Relaxed structures: Cd3Ag

In Cd3Ag, every Cd atom was replaced by Cu, Zn, Pt or Hg. Each began in the structure of Cd3Ag, and the atoms and the lattice relaxed within its symmetry.

Cd3Ag (Cmmm), relaxed in r2SCAN (our DFT code):
{"group": "Cmmm", "cell": {"a": 6.064, "b": 8.361, "c": 3.151}, "sites": [["Ag", "2a", 0, 0, 0], ["Cd", "2b", 0, 0.5, 0], ["Cd", "4f", 0.25, 0.25, 0.5]]}

Cd3Ag (Cmmm), relaxed in PBEsol (our DFT code):
{"group": "Cmmm", "cell": {"a": 6.011, "b": 8.268, "c": 3.096}, "sites": [["Ag", "2a", 0, 0, 0], ["Cd", "2b", 0, 0.5, 0], ["Cd", "4f", 0.25, 0.25, 0.5]]}

Cd3Ag (Cmmm), relaxed in SOGGA (VASP):
{"group": "Cmmm", "cell": {"a": 6.006, "b": 8.233, "c": 3.063}, "sites": [["Ag", "2a", 0, 0, 0], ["Cd", "2b", 0, 0.5, 0], ["Cd", "4f", 0.25, 0.25, 0.5]]}

Cd3Ag (Cmmm), relaxed in LDA (VASP):
{"group": "Cmmm", "cell": {"a": 5.951, "b": 8.178, "c": 3.046}, "sites": [["Ag", "2a", 0, 0, 0], ["Cd", "2b", 0, 0.5, 0], ["Cd", "4f", 0.25, 0.25, 0.5]]}

Cd3Ag (Cmmm), relaxed in r2SCAN+SOC (our DFT code):
{"group": "Cmmm", "cell": {"a": 6.061, "b": 8.351, "c": 3.148}, "sites": [["Ag", "2a", 0, 0, 0], ["Cd", "2b", 0, 0.5, 0], ["Cd", "4f", 0.25, 0.25, 0.5]]}

Cd3Ag (Cmmm), relaxed in HISS (our DFT code):
{"group": "Cmmm", "cell": {"a": 6.217, "b": 8.302, "c": 3.122}, "sites": [["Ag", "2a", 0, 0, 0], ["Cd", "2b", 0, 0.5, 0], ["Cd", "4f", 0.25, 0.25, 0.5]]}

Cd3Ag (Cmmm), relaxed in HSE06 (our DFT code):
{"group": "Cmmm", "cell": {"a": 6.234, "b": 8.335, "c": 3.14}, "sites": [["Ag", "2a", 0, 0, 0], ["Cd", "2b", 0, 0.5, 0], ["Cd", "4f", 0.25, 0.25, 0.5]]}

Cu3Ag (Cmmm), relaxed in r2SCAN+SOC (our DFT code):
{"group": "Cmmm", "cell": {"a": 5.312, "b": 7.349, "c": 2.663}, "sites": [["Ag", "2a", 0, 0, 0], ["Cu", "2b", 0, 0.5, 0], ["Cu", "4f", 0.25, 0.25, 0.5]]}

Cu3Ag (Cmmm), relaxed in HSE06 (our DFT code):
{"group": "Cmmm", "cell": {"a": 5.358, "b": 7.541, "c": 2.685}, "sites": [["Ag", "2a", 0, 0, 0], ["Cu", "2b", 0, 0.5, 0], ["Cu", "4f", 0.25, 0.25, 0.5]]}

Zn3Ag (Cmmm), relaxed in r2SCAN+SOC (our DFT code):
{"group": "Cmmm", "cell": {"a": 5.543, "b": 7.563, "c": 2.836}, "sites": [["Ag", "2a", 0, 0, 0], ["Zn", "2b", 0, 0.5, 0], ["Zn", "4f", 0.25, 0.25, 0.5]]}

Zn3Ag (Cmmm), relaxed in HSE06 (our DFT code):
{"group": "Cmmm", "cell": {"a": 5.665, "b": 7.589, "c": 2.883}, "sites": [["Ag", "2a", 0, 0, 0], ["Zn", "2b", 0, 0.5, 0], ["Zn", "4f", 0.25, 0.25, 0.5]]}

Pt3Ag (Cmmm), relaxed in LDA (VASP):
{"group": "Cmmm", "cell": {"a": 5.527, "b": 7.927, "c": 2.742}, "sites": [["Ag", "2a", 0, 0, 0], ["Pt", "2b", 0, 0.5, 0], ["Pt", "4f", 0.25, 0.25, 0.5]]}

Pt3Ag (Cmmm), relaxed in r2SCAN+SOC (our DFT code):
{"group": "Cmmm", "cell": {"a": 5.6, "b": 8.056, "c": 2.765}, "sites": [["Ag", "2a", 0, 0, 0], ["Pt", "2b", 0, 0.5, 0], ["Pt", "4f", 0.25, 0.25, 0.5]]}

Pt3Ag (Cmmm), relaxed in HSE06 (our DFT code):
{"group": "Cmmm", "cell": {"a": 5.558, "b": 8.068, "c": 2.766}, "sites": [["Ag", "2a", 0, 0, 0], ["Pt", "2b", 0, 0.5, 0], ["Pt", "4f", 0.25, 0.25, 0.5]]}

Hg3Ag (Cmmm), unstable to distortion according to a learned potential, relaxed in PBEsol (our DFT code):
{"group": "Cmmm", "cell": {"a": 5.822, "b": 7.64, "c": 3.77}, "sites": [["Ag", "2a", 0, 0, 0], ["Hg", "2b", 0, 0.5, 0], ["Hg", "4f", 0.25, 0.25, 0.5]]}

Hg3Ag (Cmmm), unstable to distortion according to a learned potential, relaxed in SOGGA (VASP):
{"group": "Cmmm", "cell": {"a": 5.828, "b": 7.607, "c": 3.718}, "sites": [["Ag", "2a", 0, 0, 0], ["Hg", "2b", 0, 0.5, 0], ["Hg", "4f", 0.25, 0.25, 0.5]]}

Hg3Ag (Cmmm), unstable to distortion according to a learned potential, relaxed in LDA (VASP):
{"group": "Cmmm", "cell": {"a": 5.765, "b": 7.549, "c": 3.732}, "sites": [["Ag", "2a", 0, 0, 0], ["Hg", "2b", 0, 0.5, 0], ["Hg", "4f", 0.25, 0.25, 0.5]]}

Hg3Ag (Cmmm), unstable to distortion according to a learned potential, relaxed in r2SCAN+SOC (our DFT code):
{"group": "Cmmm", "cell": {"a": 5.793, "b": 7.711, "c": 3.918}, "sites": [["Ag", "2a", 0, 0, 0], ["Hg", "2b", 0, 0.5, 0], ["Hg", "4f", 0.25, 0.25, 0.5]]}

Hg3Ag (Cmmm), unstable to distortion according to a learned potential, relaxed in HISS (our DFT code):
{"group": "Cmmm", "cell": {"a": 5.851, "b": 7.624, "c": 3.983}, "sites": [["Ag", "2a", 0, 0, 0], ["Hg", "2b", 0, 0.5, 0], ["Hg", "4f", 0.25, 0.25, 0.5]]}

Hg3Ag (Cmmm), unstable to distortion according to a learned potential, relaxed in HSE06 (our DFT code):
{"group": "Cmmm", "cell": {"a": 5.861, "b": 7.657, "c": 4.015}, "sites": [["Ag", "2a", 0, 0, 0], ["Hg", "2b", 0, 0.5, 0], ["Hg", "4f", 0.25, 0.25, 0.5]]}

Zn3Ag (Cmmm), held on the lattice of Cd3Ag, relaxed in r2SCAN (our DFT code):
{"group": "Cmmm", "cell": {"a": 6.064, "b": 8.36, "c": 3.151}, "sites": [["Ag", "2a", 0, 0, 0], ["Zn", "2b", 0, 0.5, 0], ["Zn", "4f", 0.25, 0.25, 0.5]]}

Zn3Ag (Cmmm), held on the lattice of Cd3Ag, relaxed in PBEsol (our DFT code):
{"group": "Cmmm", "cell": {"a": 6.011, "b": 8.268, "c": 3.096}, "sites": [["Ag", "2a", 0, 0, 0], ["Zn", "2b", 0, 0.5, 0], ["Zn", "4f", 0.25, 0.25, 0.5]]}

Zn3Ag (Cmmm), held on the lattice of Cd3Ag, relaxed in LDA (VASP):
{"group": "Cmmm", "cell": {"a": 5.951, "b": 8.177, "c": 3.047}, "sites": [["Ag", "2a", 0, 0, 0], ["Zn", "2b", 0, 0.5, 0], ["Zn", "4f", 0.25, 0.25, 0.5]]}

Zn3Ag (Cmmm), held on the lattice of Cd3Ag, relaxed in r2SCAN+SOC (our DFT code):
{"group": "Cmmm", "cell": {"a": 6.06, "b": 8.352, "c": 3.149}, "sites": [["Ag", "2a", 0, 0, 0], ["Zn", "2b", 0, 0.5, 0], ["Zn", "4f", 0.25, 0.25, 0.5]]}

Zn3Ag (Cmmm), held on the lattice of Cd3Ag, relaxed in HSE06 (our DFT code):
{"group": "Cmmm", "cell": {"a": 6.139, "b": 8.414, "c": 3.161}, "sites": [["Ag", "2a", 0, 0, 0], ["Zn", "2b", 0, 0.5, 0], ["Zn", "4f", 0.25, 0.25, 0.5]]}
